YMn2Ge2C (P4/mmm)

This crystal was derived from LaMn2Ge2C (P4/mmm; itself made from LaCr2Si2C by substitution) by replacing La by Y.

Method
We optimised the atoms and lattice with plane-wave PBE in VASP, keeping the symmetry. For comparison we relaxed it with the machine-learned potential MACE-MPA-0.

Computing times, on virtual CPUs of a shared server
Method | k-points | One run
PBE (VASP) | 9×9×6 | 3.4 min on 12 CPUs
MACE-MPA-0 | n/a | under 1 s on 1 CPU
One run is the wall time to compute the 6-atom cell from scratch, at fixed geometry with those k-points, plus any analysis of its bands, orbitals and charges, which differs between methods.

A machine-learned potential finds that this structure, once disturbed, distorts and gains at least 6 meV per atom. The density of states is a broadened average over interpolated bands, and can be 20% or more from the value at the Fermi level itself. The formation energy's elemental references include diamond-cubic C and antiferromagnetic fcc Mn. The spins were started parallel, and another order may lie lower.

Structure
{"space_group": "P4/mmm (No. 123)", "abc_angstrom": [3.919, 3.919, 5.452], "angles": [90, 90, 90], "sites": [["C", "1b", 0, 0, 0.5], ["Mn", "2e", 0, 0.5, 0.5], ["Ge", "2h", 0.5, 0.5, 0.2255], ["Y", "1a", 0, 0, 0]]}

Stability
At 0 K, MACE-MPA-0 finds it unstable, with imaginary vibration at the zone centre (down to 82i cm⁻¹).

Properties
Property | PBE | MACE-MPA-0
Formation energy (eV/atom) | −0.386 | −0.410
Spin moment per atom (μB) | 0.21 | n/a
Volume per atom (Å³) | 13.95 | 14.24
Bulk modulus (GPa) | n/a | 144
Density of states at E_F (states/eV per atom) | 0.63 | n/a

It has no band gap in PBE, and the states at the Fermi level are mainly Mn d.